Relaxed structures: Cu2InGaSe4

In Cu2InGaSe4, every Se atom was replaced by S or Te. Each began in the structure of Cu2InGaSe4, and the atoms and the lattice relaxed within its symmetry.

Cu2InGaSe4 (I-4), relaxed in LDA (GPAW):
{"group": "I-4", "cell": {"a": 5.539, "c": 11.989}, "sites": [["Cu", "4e", 0, 0, 0.1002], ["Ga", "2c", 0, 0.5, 0.25], ["In", "2d", 0, 0.5, 0.75], ["Se", "8g", 0.2021, 0.7696, 0.3808]]}

Cu2InGaSe4 (I-4), relaxed in r2SCAN+D3(BJ) (our DFT code):
{"group": "I-4", "cell": {"a": 5.635, "c": 12.232}, "sites": [["Cu", "4e", 0, 0, 0.1002], ["Ga", "2c", 0, 0.5, 0.25], ["In", "2d", 0, 0.5, 0.75], ["Se", "8g", 0.2044, 0.7649, 0.3773]]}

Cu2InGaS4 (I-4), relaxed in r2SCAN (our DFT code):
{"group": "I-4", "cell": {"a": 5.44, "c": 12.149}, "sites": [["Cu", "4e", 0, 0, 0.1028], ["Ga", "2c", 0, 0.5, 0.25], ["In", "2d", 0, 0.5, 0.75], ["S", "8g", 0.2098, 0.7571, 0.3699]]}

Cu2InGaS4 (I-4), relaxed in PBEsol (our DFT code):
{"group": "I-4", "cell": {"a": 5.379, "c": 12.027}, "sites": [["Cu", "4e", 0, 0, 0.1033], ["Ga", "2c", 0, 0.5, 0.25], ["In", "2d", 0, 0.5, 0.75], ["S", "8g", 0.2071, 0.7602, 0.3726]]}

Cu2InGaS4 (I-4), relaxed in LDA (GPAW):
{"group": "I-4", "cell": {"a": 5.309, "c": 11.714}, "sites": [["Cu", "4e", 0, 0, 0.103], ["Ga", "2c", 0, 0.5, 0.25], ["In", "2d", 0, 0.5, 0.75], ["S", "8g", 0.2056, 0.7648, 0.3762]]}

Cu2InGaTe4 (I-4), relaxed in r2SCAN (our DFT code):
{"group": "I-4", "cell": {"a": 6.137, "c": 13.208}, "sites": [["Cu", "4e", 0, 0, 0.0927], ["Ga", "2c", 0, 0.5, 0.25], ["In", "2d", 0, 0.5, 0.75], ["Te", "8g", 0.2098, 0.7633, 0.378]]}

Cu2InGaTe4 (I-4), relaxed in PBEsol (our DFT code):
{"group": "I-4", "cell": {"a": 6.048, "c": 12.858}, "sites": [["Cu", "4e", 0, 0, 0.0941], ["Ga", "2c", 0, 0.5, 0.25], ["In", "2d", 0, 0.5, 0.75], ["Te", "8g", 0.2053, 0.768, 0.3825]]}

Cu2InGaTe4 (I-4), relaxed in LDA (GPAW):
{"group": "I-4", "cell": {"a": 5.964, "c": 12.593}, "sites": [["Cu", "4e", 0, 0, 0.0942], ["Ga", "2c", 0, 0.5, 0.25], ["In", "2d", 0, 0.5, 0.75], ["Te", "8g", 0.2044, 0.7698, 0.3843]]}

Cu2InGaTe4 (I-4), relaxed in r2SCAN+D3(BJ) (our DFT code):
{"group": "I-4", "cell": {"a": 6.084, "c": 12.948}, "sites": [["Cu", "4e", 0, 0, 0.0936], ["Ga", "2c", 0, 0.5, 0.25], ["In", "2d", 0, 0.5, 0.75], ["Te", "8g", 0.207, 0.7659, 0.3805]]}

Cu2InGaS4 (I-4), held on the lattice of Cu2InGaSe4, relaxed in r2SCAN (our DFT code):
{"group": "I-4", "cell": {"a": 5.68, "c": 12.488}, "sites": [["Cu", "4e", 0, 0, 0.1056], ["Ga", "2c", 0, 0.5, 0.25], ["In", "2d", 0, 0.5, 0.75], ["S", "8g", 0.2219, 0.7455, 0.3628]]}

Cu2InGaS4 (I-4), held on the lattice of Cu2InGaSe4, relaxed in PBEsol (our DFT code):
{"group": "I-4", "cell": {"a": 5.611, "c": 12.285}, "sites": [["Cu", "4e", 0, 0, 0.105], ["Ga", "2c", 0, 0.5, 0.25], ["In", "2d", 0, 0.5, 0.75], ["S", "8g", 0.2194, 0.7485, 0.3661]]}

Cu2InGaS4 (I-4), held on the lattice of Cu2InGaSe4, relaxed in LDA (GPAW):
{"group": "I-4", "cell": {"a": 5.539, "c": 11.988}, "sites": [["Cu", "4e", 0, 0, 0.1034], ["Ga", "2c", 0, 0.5, 0.25], ["In", "2d", 0, 0.5, 0.75], ["S", "8g", 0.2182, 0.7526, 0.3693]]}
